Relaxed structures: BiBr

In BiBr, one Bi atom in 16 (site 1 of 4) was replaced by Sn or Pb. All runs used one cell of 32 atoms, in which the atoms and the lattice relaxed.

BiBr (P-1), relaxed in PBEsol+D3(BJ) (SIESTA) (doubtful: it relaxed to a cell whose proportions differ from the given one's by over 8%):
{"group": "P-1", "cell": {"a": 4.255, "b": 6.574, "c": 18.682, "alpha": 90.61, "beta": 96.21, "gamma": 108.82}, "sites": [["Bi", "2i", 0.0467, 0.2459, 0.8418], ["Bi", "2i", 0.1673, 0.3299, 0.0043], ["Bi", "2i", 0.2841, 0.2122, 0.3451], ["Bi", "2i", 0.339, 0.1719, 0.5076], ["Br", "2i", 0.0481, 0.478, 0.6275], ["Br", "2i", 0.3142, 0.4491, 0.1864], ["Br", "2i", 0.3839, 0.0928, 0.6908], ["Br", "2i", 0.4216, 0.9555, 0.8829]]}

Sn substituting for Bi (site 1 of 4) in BiBr (P-1), 1 in 16, spin-polarized, relaxed in r2SCAN+D3(BJ) (our DFT code):
32
Lattice="6.7142 -2.1272 -0.0242 0.0025 -8.5019 -0.0241 -0.4865 -2.1781 -19.4403" pbc="T T T"
Bi 3.98 -8.558 -19.405
Bi 3.989 -4.302 -19.379
Br 6.277 -10.68 -17.257
Br 6.258 -6.445 -17.238
Bi 1.411 -10.695 -16.483
Bi 1.419 -6.43 -16.471
Br 3.309 -8.571 -15.867
Br 3.34 -4.303 -15.754
Br 0.043 -8.503 -13.456
Br 0.046 -4.268 -13.436
Bi 4.926 -8.517 -12.739
Sn 4.905 -4.267 -12.598
Br 2.996 -10.656 -12.212
Br 2.996 -6.386 -12.167
Bi 0.786 -8.526 -9.86
Bi 0.773 -4.279 -9.836
Bi 5.371 -8.536 -9.718
Bi 5.397 -4.275 -9.591
Br 3.144 -6.401 -7.323
Br 3.128 -2.172 -7.327
Bi 1.221 -8.533 -6.831
Bi 1.206 -4.294 -6.807
Br 6.052 -8.558 -6.128
Br 6.044 -4.282 -6.106
Br 3 -8.503 -3.637
Br 2.998 -4.237 -3.622
Bi 4.897 -6.371 -2.976
Bi 4.906 -2.119 -2.954
Br 0.079 -6.365 -2.281
Br 0.074 -2.126 -2.264
Bi 2.353 -8.51 -0.055
Bi 2.357 -4.246 -0.043

Sn substituting for Bi (site 1 of 4) in BiBr (P-1), 1 in 16, spin-polarized, relaxed in rVV10 (our DFT code):
32
Lattice="6.6235 -2.177 -0.0425 0.0053 -8.6921 -0.0378 -0.4363 -2.2577 -19.485" pbc="T T T"
Bi 3.983 -8.781 -19.455
Bi 3.989 -4.432 -19.42
Br 6.114 -10.957 -17.343
Br 6.096 -6.624 -17.313
Bi 1.35 -10.964 -16.507
Bi 1.357 -6.611 -16.488
Br 3.281 -8.797 -15.899
Br 3.323 -4.434 -15.766
Br 0.041 -8.666 -13.553
Br 0.048 -4.401 -13.523
Bi 4.799 -8.718 -12.776
Sn 4.775 -4.373 -12.756
Br 2.853 -10.888 -12.231
Br 2.866 -6.557 -12.149
Bi 0.828 -8.74 -9.942
Bi 0.813 -4.378 -9.915
Bi 5.309 -8.745 -9.713
Bi 5.318 -4.389 -9.634
Br 3.273 -6.563 -7.369
Br 3.262 -2.241 -7.357
Bi 1.332 -8.75 -6.869
Bi 1.315 -4.407 -6.838
Br 6.077 -8.774 -6.102
Br 6.069 -4.406 -6.063
Br 2.966 -8.694 -3.695
Br 2.962 -4.332 -3.676
Bi 4.891 -6.514 -3.031
Bi 4.898 -2.168 -3.001
Br 0.175 -6.507 -2.271
Br 0.167 -2.171 -2.239
Bi 2.275 -8.702 -0.086
Bi 2.276 -4.344 -0.067

Sn substituting for Bi (site 1 of 4) in BiBr (P-1), 1 in 16, spin-polarized, relaxed in PBEsol+D3(BJ) (SIESTA) (doubtful: it relaxed to a cell whose proportions differ from the given one's by over 8%):
32
Lattice="6.1288 -2.1426 -0.0105 0.0042 -8.5575 -0.0235 -0.4806 -2.1933 -18.5376" pbc="T T T"
Bi 3.676 -8.622 -18.49
Bi 3.695 -4.324 -18.439
Br 5.565 -10.729 -16.487
Br 5.524 -6.504 -16.455
Bi 1.169 -10.764 -15.585
Bi 1.22 -6.461 -15.567
Br 3.097 -8.646 -15.141
Br 3.167 -4.302 -14.971
Br 0.081 -8.528 -12.947
Br 0.084 -4.306 -12.919
Bi 4.384 -8.567 -12.149
Sn 4.424 -4.287 -12.097
Br 2.506 -10.728 -11.712
Br 2.521 -6.413 -11.631
Bi 0.774 -8.59 -9.511
Bi 0.756 -4.298 -9.472
Bi 4.794 -8.599 -9.142
Bi 4.803 -4.306 -9.068
Br 3.064 -6.431 -6.917
Br 3.034 -2.216 -6.944
Bi 1.185 -8.601 -6.49
Bi 1.129 -4.331 -6.443
Br 5.456 -8.65 -5.716
Br 5.468 -4.3 -5.67
Br 2.618 -8.588 -3.471
Br 2.623 -4.247 -3.464
Bi 4.512 -6.421 -2.963
Bi 4.56 -2.138 -2.917
Br 0.233 -6.39 -2.153
Br 0.205 -2.164 -2.102
Bi 2.046 -8.572 -0.063
Bi 2.066 -4.271 -0.048

Pb substituting for Bi (site 1 of 4) in BiBr (P-1), 1 in 16, spin-polarized, relaxed in r2SCAN+D3(BJ) (our DFT code):
32
Lattice="6.7117 -2.137 -0.0335 0.004 -8.5371 -0.0376 -0.4681 -2.2169 -19.4534" pbc="T T T"
Bi 3.992 -8.623 -19.436
Bi 3.998 -4.355 -19.406
Br 6.29 -10.763 -17.297
Br 6.278 -6.507 -17.268
Bi 1.421 -10.762 -16.517
Bi 1.419 -6.506 -16.497
Br 3.318 -8.643 -15.893
Br 3.364 -4.359 -15.789
Br 0.093 -8.473 -13.494
Br 0.12 -4.355 -13.452
Pb 4.86 -4.289 -12.849
Bi 4.933 -8.554 -12.733
Br 2.984 -10.636 -12.178
Br 3.006 -6.483 -12.071
Bi 0.793 -8.584 -9.871
Bi 0.782 -4.304 -9.85
Bi 5.392 -8.588 -9.72
Bi 5.408 -4.31 -9.62
Br 3.148 -6.446 -7.329
Br 3.137 -2.204 -7.322
Bi 1.229 -8.594 -6.846
Bi 1.22 -4.33 -6.824
Br 6.074 -8.618 -6.131
Br 6.058 -4.325 -6.1
Br 3.003 -8.534 -3.648
Br 3.003 -4.253 -3.631
Bi 4.898 -6.396 -2.993
Bi 4.902 -2.127 -2.967
Br 0.069 -6.39 -2.275
Br 0.066 -2.13 -2.255
Bi 2.353 -8.546 -0.075
Bi 2.351 -4.268 -0.055

Pb substituting for Bi (site 1 of 4) in BiBr (P-1), 1 in 16, spin-polarized, relaxed in rVV10 (our DFT code):
32
Lattice="6.6176 -2.185 -0.0543 0.0071 -8.7189 -0.0512 -0.4104 -2.2945 -19.5277" pbc="T T T"
Bi 4.003 -8.837 -19.521
Bi 4.005 -4.479 -19.487
Br 6.128 -11.03 -17.41
Br 6.118 -6.677 -17.376
Bi 1.374 -11.024 -16.576
Bi 1.371 -6.674 -16.553
Br 3.302 -8.857 -15.956
Br 3.345 -4.487 -15.852
Br 0.098 -8.631 -13.603
Br 0.114 -4.478 -13.561
Pb 4.804 -4.389 -12.898
Bi 4.805 -8.748 -12.8
Br 2.855 -10.899 -12.254
Br 2.9 -6.607 -12.097
Bi 0.826 -8.794 -9.965
Bi 0.814 -4.4 -9.942
Bi 5.319 -8.791 -9.74
Bi 5.319 -4.423 -9.621
Br 3.272 -6.611 -7.385
Br 3.261 -2.266 -7.367
Bi 1.332 -8.802 -6.891
Bi 1.324 -4.445 -6.865
Br 6.084 -8.823 -6.126
Br 6.077 -4.454 -6.063
Br 2.964 -8.715 -3.72
Br 2.961 -4.344 -3.699
Bi 4.887 -6.531 -3.054
Bi 4.89 -2.173 -3.024
Br 0.169 -6.526 -2.283
Br 0.16 -2.172 -2.239
Bi 2.275 -8.728 -0.113
Bi 2.27 -4.361 -0.089

Pb substituting for Bi (site 1 of 4) in BiBr (P-1), 1 in 16, spin-polarized, relaxed in PBEsol+D3(BJ) (SIESTA) (doubtful):
32
Lattice="5.9773 -2.1722 -0.0798 0.0031 -8.6797 -0.0483 -0.2877 -2.2815 -18.6686" pbc="T T T"
Bi 3.761 -8.8 -18.711
Bi 3.762 -4.459 -18.673
Br 5.573 -10.978 -16.679
Br 5.559 -6.633 -16.685
Bi 1.346 -6.622 -15.769
Bi 1.335 -10.979 -15.736
Br 3.233 -8.817 -15.336
Br 3.274 -4.462 -15.172
Br 0.228 -4.59 -13.064
Br 0.318 -8.378 -13.042
Pb 4.695 -4.301 -12.355
Bi 4.266 -8.677 -12.241
Br 2.522 -10.985 -11.894
Br 2.743 -6.378 -11.421
Bi 0.859 -8.745 -9.634
Bi 0.815 -4.359 -9.579
Bi 4.774 -8.756 -9.245
Bi 4.756 -4.38 -9.152
Br 3.053 -6.582 -7.053
Br 3.046 -2.299 -7.001
Bi 1.213 -8.796 -6.601
Bi 1.165 -4.451 -6.542
Br 5.414 -8.83 -5.786
Br 5.419 -4.441 -5.716
Br 2.473 -8.689 -3.556
Br 2.481 -4.33 -3.55
Bi 4.371 -6.518 -3.059
Bi 4.383 -2.176 -3.025
Br 0.171 -6.508 -2.157
Br 0.153 -2.177 -2.1
Bi 1.961 -8.692 -0.096
Bi 1.965 -4.349 -0.115
